CdMn5Se6 (C2/m)

CdMn5Se6 was modelled from CdMn5Te6 (C2/m; itself made from MnTe by substitution) by replacing Te by Se.

PBE: plane-wave DFT (GPAW), gave the structure
MACE-MPA-0: machine-learned potential, relaxed for itself
LAK: meta-GGA DFT (VASP), at the PBE geometry

Computing times, on virtual CPUs of a shared server
Method | k-points | One run
PBE (GPAW) | 7×7×3 | 4.5 min on 8 CPUs
LAK (VASP) | 7×7×3 | not given
MACE-MPA-0 | n/a | under 1 s on 1 CPU
One run is the wall time to compute the 12-atom cell from scratch, at fixed geometry with those k-points, plus any analysis of its bands, orbitals and charges, which differs between methods.

The formation energy's elemental references include antiferromagnetic fcc Mn. Bulk CdMn5Se6 was computed with parallel spins. At its relaxed geometry under PBE, one antiparallel start ends about 205 meV per magnetic atom lower, so the moment, gap and stability given are not the ground state's.

data_CdMn5Se6
_symmetry_space_group_name_H-M 'C2/m'
_symmetry_Int_Tables_number 12
_cell_length_a 14.041
_cell_length_b 3.871
_cell_length_c 9.265
_cell_angle_alpha 90
_cell_angle_beta 104.13
_cell_angle_gamma 90
loop_
_atom_site_label
_atom_site_fract_x
_atom_site_fract_y
_atom_site_fract_z
Mn1 0.1675 0 0.828
Mn2 0.3325 0 0.6618
Mn3 0 0.5 0.5
Cd1 0 0 0
Se1 0.1995 0 0.1454
Se2 0.1394 0 0.5248
Se3 0.4705 0 0.2084

At 0 K, MACE-MPA-0 finds no imaginary vibration in a supercell of 24 atoms.

Property | PBE | MACE-MPA-0 | LAK
Band gap (eV) | 0.00 | n/a | 0.25
Formation energy (eV/atom) | −0.307 | −0.400 | n/a
Spin moment per atom (μB) | 1.90 | n/a | 2.08
Volume per atom (Å³) | 20.35 | 20.98 | n/a
Bulk modulus (GPa) | n/a | 59 | n/a

It has no band gap in PBE, and the states at the Fermi level are mainly Mn d and Se p. In Quantum ESPRESSO, PBE gives a formation energy of −0.356 eV/atom.